Crystal record: Hg3Mg5S7Se (P3m1)

Hg3Mg5S7Se was derived from Hg3Zn5S7Se (P3m1; itself made from ZnS by substitution) by replacing Zn by Mg.

r2SCAN: meta-GGA DFT (VASP), gave the structure
PBE0@PBE: hybrid DFT (GPAW), at the r2SCAN geometry
PBEsol: plane-wave DFT (VASP), relaxed for itself

Computing times, on virtual CPUs of a shared Intel Xeon server
Method | k-points | One run
r2SCAN (VASP) | 7×7×1 | not given
r2SCAN (GPAW) | 7×7×1 | 11 min on 8 CPUs
PBEsol (VASP) | 7×7×1 | not given
MS2 (GPAW) | 7×7×1 | 16 min on 8 CPUs
PBE0@PBE (GPAW) | 4×4×1 | 3.3 min on 6 CPUs
One run is the wall time to compute the 16-atom cell from scratch, at fixed geometry with those k-points, plus any analysis of its bands, orbitals and charges, which differs between methods.

Spin-orbit coupling is left out of the properties listed below, though the crystal holds Hg. The formation energy's elemental references include the S8 molecule.

Trigonal, P3m1 (No. 156), with a = 4.111 Å, c = 26.577 Å
S 1a (0, 0, 0.4740), 1c (2/3, 1/3, 0.2235), 1b (1/3, 2/3, 0.3555), 1b (1/3, 2/3, 0.0923), 1c (2/3, 1/3, 0.7135), 1b (1/3, 2/3, 0.8322), 1b (1/3, 2/3, 0.5935)
Mg 1a (0, 0, 0.3819), 1b (1/3, 2/3, 0.0001), 1c (2/3, 1/3, 0.6216), 1b (1/3, 2/3, 0.7401), 1b (1/3, 2/3, 0.5011)
Se 1a (0, 0, 0.9676)
Hg 1c (2/3, 1/3, 0.1271), 1b (1/3, 2/3, 0.2587), 1a (0, 0, 0.8672)

At 0 K, PBEsol finds no imaginary vibration at the zone centre.

Property | r2SCAN | PBE0@PBE | PBEsol
Band gap (eV) | 0.94 | 2.20 | 0.61
Formation energy (eV/atom) | −1.081 | n/a | −0.923
Volume per atom (Å³) | 24.32 | n/a | 24.05
Harmonic-mean electron mass (m_e) | 0.195 | n/a | 0.135

In r2SCAN the gap is direct; the valence edge is mainly S p and Hg d; the conduction edge is mainly Hg s, S s and S p. In GPAW, r2SCAN gives a band gap of 1.02 eV.